Relaxed structures: Cd5Zn3Se8

One point defect at a time was put into Cd5Zn3Se8: Cd-on-Zn antisite (site 1 of 3); Zn vacancy (site 2 of 3). The perfect cell has 32 atoms. Its lattice was held, and the atoms relaxed.

Cd5Zn3Se8 (Cm), relaxed in r2SCAN:
{"group": "Cm", "cell": {"a": 28.654, "b": 4.196, "c": 7.286, "beta": 104.73}, "sites": [["Cd", "2a", 0.1246, 0, 0.4543], ["Cd", "2a", 0.1269, 0.5, 0.9641], ["Cd", "2a", 0.3718, 0, 0.7109], ["Cd", "2a", 0.3722, 0.5, 0.2002], ["Cd", "2a", 0.4999, 0.5, 0.6654], ["Se", "2a", 0.0289, 0, 0.3461], ["Se", "2a", 0.0316, 0.5, 0.8817], ["Se", "2a", 0.1607, 0, 0.8247], ["Se", "2a", 0.1626, 0.5, 0.3317], ["Se", "2a", 0.2763, 0, 0.6117], ["Se", "2a", 0.2763, 0.5, 0.1084], ["Se", "2a", 0.4049, 0.5, 0.5704], ["Se", "2a", 0.4112, 0, 0.0786], ["Zn", "2a", 0.0002, 0.5, 0.1659], ["Zn", "2a", 0.2493, 0, 0.9156], ["Zn", "2a", 0.2511, 0.5, 0.4186]]}

Cd5Zn3Se8 (Cm), relaxed in PBEsol:
{"group": "Cm", "cell": {"a": 28.427, "b": 4.166, "c": 7.229, "beta": 104.73}, "sites": [["Cd", "2a", 0.0001, 0, 0.3347], ["Cd", "2a", 0.1279, 0, 0.7998], ["Cd", "2a", 0.1281, 0.5, 0.2891], ["Cd", "2a", 0.3732, 0, 0.036], ["Cd", "2a", 0.3755, 0.5, 0.5458], ["Se", "2a", 0.0891, 0.5, 0.9214], ["Se", "2a", 0.0951, 0, 0.4296], ["Se", "2a", 0.2237, 0.5, 0.3883], ["Se", "2a", 0.2237, 0, 0.8916], ["Se", "2a", 0.3375, 0, 0.6682], ["Se", "2a", 0.3395, 0.5, 0.1755], ["Se", "2a", 0.4685, 0, 0.1188], ["Se", "2a", 0.4711, 0.5, 0.6537], ["Zn", "2a", 0.2486, 0, 0.5813], ["Zn", "2a", 0.2506, 0.5, 0.0842], ["Zn", "2a", 0.4999, 0, 0.8338]]}

Cd5Zn3Se8 (Cm), relaxed in r2SCAN+D4:
{"group": "Cm", "cell": {"a": 28.559, "b": 4.178, "c": 7.255, "beta": 104.72}, "sites": [["Cd", "2a", 0.1245, 0, 0.7949], ["Cd", "2a", 0.1268, 0.5, 0.2896], ["Cd", "2a", 0.3718, 0, 0.0324], ["Cd", "2a", 0.372, 0.5, 0.5442], ["Cd", "2a", 0.4998, 0.5, 0.3345], ["Se", "2a", 0.0289, 0, 0.7118], ["Se", "2a", 0.0316, 0.5, 0.1814], ["Se", "2a", 0.1607, 0, 0.4969], ["Se", "2a", 0.1627, 0.5, 0.9936], ["Se", "2a", 0.2762, 0.5, 0.4441], ["Se", "2a", 0.2763, 0, 0.9407], ["Se", "2a", 0.4049, 0.5, 0.2395], ["Se", "2a", 0.4113, 0, 0.7437], ["Zn", "2a", 0.0002, 0.5, 0.8343], ["Zn", "2a", 0.2493, 0, 0.5829], ["Zn", "2a", 0.2513, 0.5, 0.0838]]}

A neutral Cd-on-Zn antisite (site 1 of 3) in Cd5Zn3Se8 (Cm), 32-atom cell, relaxed in r2SCAN:
32
Lattice="0 8.3926 0 1.8694 4.1963 -7.0422 -12.4581 -2.0982 -7.0757" pbc="T T T"
Se -10.049 8.38 -12.857
Se -10.022 4.209 -12.849
Cd -7.5 4.226 -12.087
Cd -7.526 8.363 -12.097
Cd -11.169 2.105 -11.757
Se -7.087 2.094 -10.646
Se -6.912 6.3 -10.602
Zn -4.535 6.297 -10.001
Cd -4.541 10.486 -9.997
Se -11.12 2.101 -9.101
Se -11.094 6.291 -9.101
Cd -8.552 2.101 -8.476
Cd -8.511 6.292 -8.51
Zn -12.146 -0.003 -8.242
Se -4.445 6.293 -7.475
Se -4.402 2.1 -7.345
Se -7.781 -0.002 -7.114
Se -7.784 4.199 -7.108
Cd -1.885 6.287 -6.828
Cd -1.821 10.498 -6.781
Zn -5.417 4.189 -6.463
Zn -5.415 8.4 -6.466
Se -1.256 4.216 -5.363
Se -1.287 8.373 -5.37
Cd 1.243 8.385 -4.679
Se -5.313 0.1 -3.971
Se -5.299 4.095 -3.97
Cd -2.758 4.177 -3.229
Cd -2.777 8.412 -3.228
Se -2.061 2.095 -1.795
Se -2.091 6.298 -1.822
Zn 0.284 6.297 -1.179

A neutral Cd-on-Zn antisite (site 1 of 3) in Cd5Zn3Se8 (Cm), 32-atom cell, relaxed in PBEsol:
32
Lattice="0 8.3325 0 1.8548 4.1663 -6.987 -12.359 -2.0831 -7.0198" pbc="T T T"
Se -9.969 8.32 -12.752
Se -9.941 4.179 -12.744
Cd -7.438 4.196 -11.992
Cd -7.466 8.303 -12.003
Cd -11.078 2.09 -11.662
Cd -11.124 6.242 -11.662
Se -7.029 2.078 -10.563
Se -6.861 6.256 -10.519
Zn -4.496 6.252 -9.92
Cd -4.504 10.411 -9.918
Se -11.031 2.086 -9.03
Se -11.007 6.246 -9.03
Cd -8.485 2.086 -8.411
Cd -8.448 6.247 -8.444
Zn -12.049 -0.003 -8.178
Se -4.409 6.248 -7.416
Se -4.363 2.085 -7.289
Se -7.721 -0.003 -7.062
Se -7.724 4.17 -7.055
Cd -1.87 6.242 -6.772
Cd -1.805 10.423 -6.727
Zn -5.37 4.161 -6.412
Zn -5.367 8.338 -6.414
Se -1.244 4.186 -5.32
Se -1.276 8.313 -5.327
Se -5.272 0.097 -3.938
Se -5.258 4.068 -3.937
Cd -2.738 4.147 -3.205
Cd -2.757 8.352 -3.202
Se -2.05 2.08 -1.782
Se -2.078 6.252 -1.81
Zn 0.282 6.252 -1.171

A neutral Cd-on-Zn antisite (site 1 of 3) in Cd5Zn3Se8 (Cm), 32-atom cell, relaxed in r2SCAN+D4:
32
Lattice="0 8.3558 0 1.8613 4.1779 -7.0126 -12.4183 -2.0889 -7.0498" pbc="T T T"
Se -9.989 4.192 -12.799
Se -10.019 8.342 -12.808
Cd -7.506 8.325 -12.05
Cd -7.477 4.209 -12.04
Cd -11.132 2.097 -11.71
Se -7.069 2.084 -10.602
Se -6.891 6.273 -10.558
Zn -4.522 6.27 -9.959
Cd -4.532 10.44 -9.957
Se -11.086 2.092 -9.065
Se -11.06 6.264 -9.065
Cd -8.489 6.265 -8.477
Cd -8.53 2.092 -8.44
Zn -12.107 -0.003 -8.213
Se -4.432 6.265 -7.446
Se -4.388 2.091 -7.316
Se -7.753 -0.003 -7.087
Se -7.756 4.182 -7.08
Cd -1.882 6.259 -6.802
Cd -1.817 10.452 -6.755
Zn -5.398 4.172 -6.437
Zn -5.395 8.362 -6.44
Se -1.25 4.198 -5.34
Se -1.285 8.336 -5.347
Cd 1.236 8.348 -4.659
Se -5.299 0.099 -3.957
Se -5.284 4.077 -3.955
Cd -2.754 4.158 -3.217
Cd -2.774 8.375 -3.215
Se -2.052 2.085 -1.788
Se -2.082 6.27 -1.816
Zn 0.282 6.27 -1.176

A neutral Zn vacancy (site 2 of 3) in Cd5Zn3Se8 (Cm), 32-atom cell, relaxed in r2SCAN:
31
Lattice="0 8.3926 0 1.8694 4.1963 -7.0422 -12.4581 -2.0982 -7.0757" pbc="T T T"
Se -10.01 4.193 -12.83
Se -10.008 8.396 -12.842
Cd -7.419 8.393 -12.201
Cd -7.453 4.193 -12.065
Cd -11.201 6.297 -11.755
Se -6.938 2.074 -10.614
Se -6.938 6.316 -10.617
Zn -4.551 6.328 -9.975
Zn -4.55 10.455 -9.975
Se -11.09 2.105 -9.1
Se -11.073 6.287 -9.095
Cd -8.497 2.219 -8.45
Cd -8.482 6.17 -8.445
Zn -12.135 -0.006 -8.236
Se -4.446 2.041 -7.513
Se -4.439 6.354 -7.514
Se -7.811 0.001 -7.153
Se -7.505 4.191 -7.055
Cd -1.928 6.308 -6.836
Cd -1.937 10.482 -6.832
Zn -5.422 8.393 -6.528
Se -1.322 4.198 -5.361
Se -1.295 8.396 -5.354
Cd 1.234 4.194 -4.688
Se -5.414 0 -3.947
Se -5.401 4.195 -3.832
Cd -2.867 4.193 -3.211
Cd -2.86 8.399 -3.235
Se -2.067 2.092 -1.803
Se -2.089 6.304 -1.807
Zn 0.292 6.3 -1.171

A neutral Zn vacancy (site 2 of 3) in Cd5Zn3Se8 (Cm), 32-atom cell, relaxed in PBEsol:
31
Lattice="0 8.3325 0 1.8548 4.1663 -6.987 -12.359 -2.0831 -7.0198" pbc="T T T"
Se -9.926 4.163 -12.724
Se -9.927 8.336 -12.736
Cd -7.353 8.333 -12.12
Cd -7.387 4.163 -11.967
Cd -11.112 6.251 -11.659
Se -6.881 2.055 -10.53
Se -6.882 6.274 -10.533
Zn -4.501 6.292 -9.892
Zn -4.5 10.373 -9.889
Se -10.993 2.094 -9.023
Se -10.98 6.238 -9.019
Cd -8.422 2.215 -8.374
Cd -8.41 6.114 -8.371
Zn -12.039 -0.004 -8.173
Se -4.435 2.059 -7.439
Se -4.425 6.275 -7.441
Se -7.747 0 -7.1
Se -7.392 4.161 -6.987
Cd -1.927 6.26 -6.784
Cd -1.939 10.411 -6.781
Zn -5.362 8.331 -6.479
Se -1.309 4.167 -5.317
Se -1.285 8.337 -5.319
Cd 1.226 4.166 -4.646
Se -5.373 0.001 -3.916
Se -5.368 4.166 -3.85
Cd -2.864 4.16 -3.194
Cd -2.84 8.34 -3.215
Se -2.06 2.079 -1.79
Se -2.088 6.255 -1.798
Zn 0.279 6.254 -1.163

A neutral Zn vacancy (site 2 of 3) in Cd5Zn3Se8 (Cm), 32-atom cell, relaxed in r2SCAN+D4:
31
Lattice="0 8.3558 0 1.8613 4.1779 -7.0126 -12.4183 -2.0889 -7.0498" pbc="T T T"
Se -9.977 4.175 -12.78
Se -9.973 8.359 -12.792
Cd -7.394 8.356 -12.159
Cd -7.431 4.175 -12.017
Cd -11.168 6.27 -11.709
Se -6.916 2.063 -10.57
Se -6.916 6.29 -10.573
Zn -4.534 6.303 -9.934
Zn -4.532 10.407 -9.933
Se -11.05 2.098 -9.061
Se -11.036 6.257 -9.058
Cd -8.469 2.214 -8.413
Cd -8.457 6.139 -8.41
Zn -12.096 -0.005 -8.207
Se -4.446 2.051 -7.476
Se -4.437 6.308 -7.478
Se -7.783 0 -7.126
Se -7.458 4.173 -7.023
Cd -1.931 6.277 -6.809
Cd -1.943 10.44 -6.806
Zn -5.397 8.355 -6.503
Se -1.314 4.179 -5.336
Se -1.293 8.359 -5.334
Cd 1.232 4.176 -4.665
Se -5.399 0 -3.933
Se -5.39 4.177 -3.844
Cd -2.87 4.173 -3.203
Cd -2.855 8.362 -3.222
Se -2.059 2.084 -1.795
Se -2.085 6.273 -1.8
Zn 0.286 6.271 -1.167
